Tetragonal Li2Cu2SeTe from first principles

Li2Cu2SeTe was derived from Na2Cu2SeTe (P4mm; itself made from NaCuTe by substitution) by replacing Na by Li.

Method
We optimised the atoms and lattice with plane-wave r2SCAN in VASP, keeping the symmetry. We then ran the hybrid HSE06 (VASP) on the result. For comparison we relaxed it with PBEsol (VASP) and the machine-learned potential PET-OMAD-S.

Computing times, on virtual CPUs of a shared Intel Xeon server
Method | k-points | One run
r2SCAN (VASP) | 9×9×5 | not given
r2SCAN (GPAW) | 9×9×5 | 1.9 min on 2 CPUs
PBEsol (VASP) | 9×9×5 | not given
HSE06 (VASP) | 5×5×3 | not given
PET-OMAD-S | n/a | under 1 s on 1 CPU
One run is the wall time to compute the 6-atom cell from scratch, at fixed geometry with those k-points, plus any analysis of its bands, orbitals and charges, which differs between methods.

Spin-orbit coupling is left out of the properties listed below, though the crystal holds Te.

Structure
The crystal is tetragonal (P4mm). Its primitive cell in extended XYZ format, in Å:
6
Lattice="4.0226 0 0 0 4.0226 0 0 0 6.4752" pbc="T T T"
Li 2.011 2.011 1.049
Li 0 0 5.269
Cu 0 2.011 3.328
Cu 2.011 0 3.328
Se 2.011 2.011 4.856
Te 0 0 1.595

Properties
Property | r2SCAN | HSE06 | PBEsol | PET-OMAD-S
Band gap (eV) | 1.19 | 1.77 | 0.72 | n/a
Formation energy (eV/atom) | −0.682 | n/a | −0.588 | −0.580
Volume per atom (Å³) | 17.46 | n/a | 16.95 | 17.02
Bulk modulus (GPa) | n/a | n/a | 49 | 45
Harmonic-mean electron mass (m_e) | 0.263 | n/a | 0.237 | n/a
Shear modulus (GPa) | n/a | n/a | 21 | 19
Debye temperature from elasticity (K) | n/a | n/a | 248 | 235
Highest TO phonon at Γ (cm⁻¹) | n/a | n/a | 315 | 314

In r2SCAN the valence edge is mainly Cu d and Te p.

Stability
At 0 K, PBEsol finds no imaginary vibration at the zone centre.